Crystal record: WSiO4 (I-4m2)

WSiO4 was modelled from SnSiO4 (C2221; itself made from SiO2 by substitution) by replacing Sn by W.

The geometry is from PBE (our DFT code, 420 eV cutoff) under symmetry constraints. Single-point runs followed with the hybrid HSE06@PBE (GPAW) and mBJ (VASP). Values from the machine-learned potential PET-OMat-S follow a separate relaxation.

Computing times, on virtual CPUs of a shared Intel Xeon (Granite Rapids) server
Method | k-points | One run
PBE (our DFT code) | 5×5×4 | 81 s on 1 CPU
mBJ (VASP) | 5×5×4 | not given
HSE06@PBE (GPAW) | 3×3×2 | not given
PET-OMat-S | n/a | under 1 s on 1 CPU
One run is the wall time to compute the 12-atom cell from scratch, at fixed geometry with those k-points, plus any analysis of its bands, orbitals and charges, which differs between methods.

An atom moved by 1.2 Å as the cell relaxed, so its bonds may not be those that it was built with. The cell's proportions changed by 68% as it relaxed. Spin-orbit coupling is left out of the properties listed below, though the crystal holds W.

data_WSiO4
_symmetry_space_group_name_H-M 'I-4m2'
_symmetry_Int_Tables_number 119
_cell_length_a 6.311
_cell_length_b 6.311
_cell_length_c 5.308
_cell_angle_alpha 90
_cell_angle_beta 90
_cell_angle_gamma 90
loop_
_atom_site_label
_atom_site_fract_x
_atom_site_fract_y
_atom_site_fract_z
O1 0.2921 0 0.0662
Si1 0.5 0 0.25
W1 0 0 0

Si has 4 O at 1.63 Å; W has 4 O at 1.88 Å.

Property | Method and value
Band gap (eV) | PBE gives 0.98, HSE06@PBE gives 2.30, mBJ gives 2.26
Formation energy (eV/atom) | PBE gives −2.035
Volume per atom (Å³) | PBE gives 17.62, PET-OMat-S gives 17.61
Bulk modulus (GPa) | PBE gives 68, PET-OMat-S gives 46
Shear modulus (GPa) | PBE gives 26, PET-OMat-S gives 22

In PBE the valence edge is mainly W d; the conduction edge is mainly W d.

At 0 K, PBE finds no imaginary vibration at the zone centre.